Relaxed structures: TaMoAs2I2

Sheets with different numbers of (100) layers were taken from layered TaMoAs2I2, stacked as in the bulk. Indices refer to the conventional cell of the ordered crystal (Cm). On the hexagonal axes of the simpler crystal in which Mo and Ta aren't told apart, (100) is of the type {0001}. Each sheet stands free in vacuum, and its atoms and in-plane lattice relaxed.

A sheet of TaMoAs2I2 (Cm), 1 layer, relaxed in PBE+D3(BJ) (GPAW):
6
Lattice="6.0976 0 0 0 3.5106 0 0 0 16.5364" pbc="T T F"
As 1.973 0 6.504
As 5.138 1.755 6.498
Ta 4.057 0 8.024
Mo 1.029 1.755 8.136
I 5.09 1.755 10.036
I 2.024 0 10.053

A sheet of TaMoAs2I2 (Cm), 2 layers, relaxed in PBE+D3(BJ) (GPAW):
12
Lattice="6.0854 0 0 0 3.5027 0 0 0 22.8868" pbc="T T F"
As 1.985 0 6.514
As 5.121 1.751 6.475
Ta 4.074 0 8.009
Mo 1.013 1.751 8.098
I 2.02 0 10.02
I 5.084 1.751 10.028
As 4.094 0 12.856
As 0.976 1.751 12.885
Ta 3.036 1.751 14.419
Mo 6.079 0 14.485
I 4.064 0 16.407
I 1 1.751 16.408
